Relaxed structures: CuInS2

The Cu and In atoms of CuInS2 were arranged in different patterns on the sites that they share. All patterns used one cell of 16 atoms with 8 of these sites, and the atoms and the lattice relaxed.

CuInS2 (Fdd2), I-42d order, relaxed in r2SCAN (VASP):
{"group": "Fdd2", "cell": {"a": 7.806, "b": 7.808, "c": 11.129}, "sites": [["Cu", "8a", 0, 0, 0.9997], ["In", "8a", 0, 0, 0.5002], ["S", "16b", 0.0142, 0.2639, 0.375]]}

CuInS2 (started in Fdd2), I-42d order, relaxed in PBEsol (VASP) (doubtful: it relaxed to a cell whose proportions differ from the given one's by over 8%):
{"group": "I-42d", "cell": {"a": 5.484, "c": 11.052}, "sites": [["Cu", "4b", 0, 0, 0.5], ["In", "4a", 0, 0, 0], ["S", "8d", 0.2177, 0.25, 0.625]]}

CuInS2 (P1), relaxed in r2SCAN (VASP):
16
Lattice="-2.7843 -2.768 -5.5149 -2.7768 -2.7777 5.516 -5.5573 5.5419 -0.0085" pbc="T T T"
S -4.063 -1.32 -4.076
S -6.931 1.413 -3.976
S -4.203 1.382 -1.564
S -1.503 -1.482 -1.454
S -7.007 -1.308 -1.477
S -9.531 1.379 -1.342
Cu -8.244 2.781 0.017
In -2.874 2.76 -0.018
In -5.592 0.136 0.114
S -4.195 -1.552 1.344
S -7.065 1.484 1.482
In -2.741 -0.145 2.745
Cu -5.622 2.792 2.655
Cu -5.478 -2.762 2.846
Cu -8.35 0.101 2.775
In -8.319 2.62 5.377

CuInS2 (P1), relaxed in PBEsol (VASP) (doubtful: it relaxed to a cell whose proportions differ from the given one's by over 8%):
16
Lattice="-2.7662 -2.7492 -5.4779 -2.7545 -2.7574 5.4762 -5.5176 5.5034 -0.0098" pbc="T T T"
S -4.017 -1.296 -4.038
S -6.887 1.406 -3.931
S -4.173 1.372 -1.58
S -1.503 -1.489 -1.456
S -6.971 -1.277 -1.482
S -9.441 1.369 -1.334
In -5.508 5.36 -0.142
In -2.855 2.741 -0.019
Cu -8.193 2.758 0.014
In -5.548 0.14 0.116
S -4.159 -1.562 1.329
S -7.029 1.484 1.482
Cu -5.578 2.77 2.639
In -2.721 -0.138 2.729
Cu -5.431 -2.74 2.819
Cu -8.289 0.085 2.753

CuInS2 (Aem2), relaxed in PBEsol (VASP) (doubtful: it relaxed to a cell whose proportions differ from the given one's by over 8%):
{"group": "Aem2", "cell": {"a": 7.787, "b": 7.79, "c": 10.986}, "sites": [["Cu", "4b", 0.5, 0, 0.0074], ["Cu", "4c", 0.2613, 0.25, 0.25], ["In", "4a", 0, 0, 0.4916], ["In", "4c", 0.281, 0.25, 0.7499], ["S", "4c", 0.0103, 0.25, 0.1374], ["S", "4c", 0.477, 0.25, 0.1124], ["S", "8d", 0.2702, 0.0169, 0.3757]]}
